Crystal record: Y6PbGe3Si4 (P1)

Y6PbGe3Si4 was modelled from Y3Ge2Si2 (C2/m) by replacing 25% of the Ge by Pb in an ordered pattern.

Method
We optimised the atoms and lattice with plane-wave r2SCAN in VASP. For comparison we relaxed it with PBEsol (Quantum ESPRESSO) and the machine-learned potential PET-OMAD-S.

Computing times, on virtual CPUs of a shared Intel Xeon server
Method | k-points | One run
r2SCAN (VASP) | 6×5×4 | not given
r2SCAN (GPAW) | 6×5×4 | 15 min on 8 CPUs
PBEsol (Quantum ESPRESSO) | 6×5×4 | not given
PET-OMAD-S | n/a | under 1 s on 1 CPU
One run is the wall time to compute the 14-atom cell from scratch, at fixed geometry with those k-points, plus any analysis of its bands, orbitals and charges, which differs between methods.

The density of states is a broadened average over interpolated bands, and can be 20% or more from the value at the Fermi level itself.

Properties
Method | Formation energy (eV/atom) | Volume per atom (Å³) | Bulk modulus (GPa) | Density of states within 0.4 eV of E_F (states/eV per atom)
r2SCAN | −0.762 | 22.16 | n/a | 0.41
PBEsol | −0.765 | 21.36 | n/a | 0.44
PET-OMAD-S | −0.760 | 21.48 | 80 | n/a

It has no band gap in r2SCAN, and the states at the Fermi level are mainly Y d.

Stability
At 0 K, PET-OMAD-S finds no imaginary vibration in a supercell of 28 atoms. Its r2SCAN energy of mixing from Y3Ge2Si2 and Y3Pb2Si2 in the C2/m structure is +16 meV/atom.

Structure
Triclinic, P1 (No. 1), with a = 5.805 Å, b = 7.467 Å, c = 8.266 Å, α = 67.2°, β = 70.0°, γ = 81.2°
Si (0.586, 0.920, 0.886), (0.076, 0.931, 0.384), (0.400, 0.070, 0.109), (0.917, 0.076, 0.615)
Pb (0.657, 0.335, 0.105)
Ge (0.149, 0.325, 0.609), (0.358, 0.666, 0.895), (0.848, 0.679, 0.392)
Y (0.005, 0.988, 0.995), (0.493, 0.992, 0.510), (0.059, 0.364, 0.241), (0.554, 0.357, 0.726), (0.960, 0.648, 0.755), (0.438, 0.650, 0.277)